Relaxed structures: In2GaP2Sb

One point defect at a time was put into In2GaP2Sb: P vacancy (next to 1 Ga and 3 In); In vacancy (next to 1 P and 3 Sb). The perfect cell has 24 atoms. Its lattice was held, and the atoms relaxed.

A neutral P vacancy (next to 1 Ga and 3 In) in In2GaP2Sb (P3m1), 24-atom cell, spin-polarized, relaxed in PBEsol (VASP):
{"group": "P3m1", "cell": {"a": 8.391, "c": 10.4}, "sites": [["Ga", "1a", 0, 0, 0.2987], ["Ga", "3d", 0.003, 0.5015, 0.3258], ["In", "1b", "1/3", "2/3", 0.0296], ["In", "1c", "2/3", "1/3", 0.6378], ["In", "3d", 0.1609, 0.3217, 0.6302], ["In", "3d", 0.2908, 0.1454, 0.0521], ["P", "1c", "2/3", "1/3", 0.3926], ["P", "3d", 0.1657, 0.3315, 0.3855], ["P", "3d", 0.5022, 0.0044, 0.0989], ["Sb", "1b", "1/3", "2/3", 0.7494], ["Sb", "3d", 0.3318, 0.1659, 0.7699]]}

A neutral In vacancy (next to 1 P and 3 Sb) in In2GaP2Sb (P3m1), 24-atom cell, spin-polarized, relaxed in PBEsol (VASP):
{"group": "P3m1", "cell": {"a": 8.391, "c": 10.4}, "sites": [["Ga", "1b", "1/3", "2/3", 0.3261], ["Ga", "3d", 0.3203, 0.1602, 0.3378], ["In", "1c", "2/3", "1/3", 0.0345], ["In", "3d", 0.0193, 0.5097, 0.6419], ["In", "3d", 0.1653, 0.3306, 0.0163], ["P", "1a", 0, 0, 0.4181], ["P", "1b", "1/3", "2/3", 0.0953], ["P", "3d", 0.0018, 0.5009, 0.3959], ["P", "3d", 0.3292, 0.1646, 0.1077], ["Sb", "1c", "2/3", "1/3", 0.7585], ["Sb", "3d", 0.1293, 0.2585, 0.7438]]}
